Relaxed structures: In2GaTe2Se

One point defect at a time was put into In2GaTe2Se: Te-on-Ga antisite; Se vacancy; In vacancy (next to 6 Te). The perfect cell has 24 atoms. Its lattice was held, and the atoms relaxed.

A neutral Te-on-Ga antisite in In2GaTe2Se (P3m1), 24-atom cell, relaxed in PBEsol (VASP):
{"group": "P3m1", "cell": {"a": 8.396, "c": 10.266}, "sites": [["Ga", "3d", 0.5016, 0.0031, 0.6846], ["In", "1b", "1/3", "2/3", 0.3257], ["In", "1c", "2/3", "1/3", 0.9803], ["In", "3d", 0.1666, 0.3331, 0.9777], ["In", "3d", 0.3329, 0.1665, 0.3409], ["Se", "1b", "1/3", "2/3", 0.828], ["Se", "3d", 0.3474, 0.1737, 0.8311], ["Te", "1a", 0, 0, 0.1628], ["Te", "1a", 0, 0, 0.6708], ["Te", "1c", "2/3", "1/3", 0.5145], ["Te", "3d", 0.1744, 0.3489, 0.5105], ["Te", "3d", 0.5015, 0.0029, 0.1611]]}

A neutral Se vacancy in In2GaTe2Se (P3m1), 24-atom cell, relaxed in PBEsol (VASP):
23
Lattice="4.1982 -7.2714 0 -8.3963 0 0 0 0 -10.2658" pbc="T T T"
In 2.084 -3.69 -10.121
In -4.1 -0.062 -9.968
In -0.128 -0.062 -9.968
In -2.114 -2.495 -9.096
Se -4.254 -4.884 -8.53
Se 0.026 -4.884 -8.53
Se -6.312 -1.306 -8.543
Ga -2.114 -6.062 -7.061
Ga 2.084 -5.948 -7.016
Ga -4.322 -2.465 -7.03
Ga 0.094 -2.465 -7.03
Te -2.114 -3.692 -5.34
Te 2.084 -3.669 -5.346
Te -4.25 -0.074 -5.304
Te 0.022 -0.074 -5.304
In -2.114 -1.257 -3.569
In -4.136 -4.925 -3.486
In -0.092 -4.925 -3.486
In -6.312 -1.194 -3.329
Te 2.084 -6.103 -1.791
Te -4.162 -2.538 -1.73
Te -0.066 -2.538 -1.73
Te -2.114 -6.133 -1.557

A neutral In vacancy (next to 6 Te) in In2GaTe2Se (P3m1), 24-atom cell, relaxed in PBEsol (VASP):
{"group": "P3m1", "cell": {"a": 8.396, "c": 10.266}, "sites": [["Ga", "1c", "2/3", "1/3", 0.6573], ["Ga", "3d", 0.1654, 0.3308, 0.6783], ["In", "1b", "1/3", "2/3", 0.9936], ["In", "3d", 0.0013, 0.5007, 0.3391], ["In", "3d", 0.3342, 0.1671, 0.9779], ["Se", "1a", 0, 0, 0.8295], ["Se", "3d", 0.0013, 0.5007, 0.8304], ["Te", "1b", "1/3", "2/3", 0.5153], ["Te", "1c", "2/3", "1/3", 0.1621], ["Te", "3d", 0.1646, 0.3293, 0.1588], ["Te", "3d", 0.3317, 0.1658, 0.5163]]}
